Relaxed structures: LaTaN2F2

Shear strain was applied to LaTaN2F2 between [001] and [010]. The strain is the decrease of the right angle between them, in hundredths of a radian. Indices refer to the conventional cell of the ordered crystal (Cmc21). Only the atoms relaxed in the strained cells.

LaTaN2F2 (Cmc21), +1.12% shear strain between [001] and [010], relaxed in PBE (VASP):
{"group": "Cm", "cell": {"a": 15.084, "b": 3.852, "c": 6.194, "beta": 90.64}, "sites": [["F", "2a", 0.0438, 0.5, 0.5787], ["F", "2a", 0.1434, 0.5, 0.9362], ["F", "2a", 0.3574, 0, 0.4335], ["F", "2a", 0.4554, 0, 0.081], ["La", "2a", 0.1603, 0, 0.6349], ["La", "2a", 0.3388, 0.5, 0.1335], ["N", "2a", 0.066, 0, 0.2823], ["N", "2a", 0.2033, 0.5, 0.3973], ["N", "2a", 0.297, 0, 0.8935], ["N", "2a", 0.4344, 0.5, 0.7837], ["Ta", "2a", 0.0951, 0.5, 0.239], ["Ta", "2a", 0.405, 0, 0.7395]]}

LaTaN2F2 (Cmc21), +2.25% shear strain between [001] and [010], relaxed in PBE (VASP):
{"group": "Cm", "cell": {"a": 15.084, "b": 3.852, "c": 6.194, "beta": 91.29}, "sites": [["F", "2a", 0.0434, 0.5, 0.5775], ["F", "2a", 0.144, 0.5, 0.9376], ["F", "2a", 0.3576, 0, 0.4321], ["F", "2a", 0.4551, 0, 0.0821], ["La", "2a", 0.1598, 0, 0.6358], ["La", "2a", 0.3386, 0.5, 0.1328], ["N", "2a", 0.0662, 0, 0.2815], ["N", "2a", 0.2034, 0.5, 0.3996], ["N", "2a", 0.2971, 0, 0.8918], ["N", "2a", 0.4346, 0.5, 0.7842], ["Ta", "2a", 0.0953, 0.5, 0.2387], ["Ta", "2a", 0.405, 0, 0.7396]]}

LaTaN2F2 (Cmc21), +3.38% shear strain between [001] and [010], relaxed in PBE (VASP):
{"group": "Cm", "cell": {"a": 15.085, "b": 3.852, "c": 6.195, "beta": 91.94}, "sites": [["F", "2a", 0.0429, 0.5, 0.5764], ["F", "2a", 0.1447, 0.5, 0.939], ["F", "2a", 0.3578, 0, 0.4306], ["F", "2a", 0.4547, 0, 0.0831], ["La", "2a", 0.1591, 0, 0.6367], ["La", "2a", 0.3385, 0.5, 0.132], ["N", "2a", 0.0664, 0, 0.2805], ["N", "2a", 0.2035, 0.5, 0.4022], ["N", "2a", 0.2973, 0, 0.8903], ["N", "2a", 0.4347, 0.5, 0.7845], ["Ta", "2a", 0.0955, 0.5, 0.2384], ["Ta", "2a", 0.4049, 0, 0.7396]]}
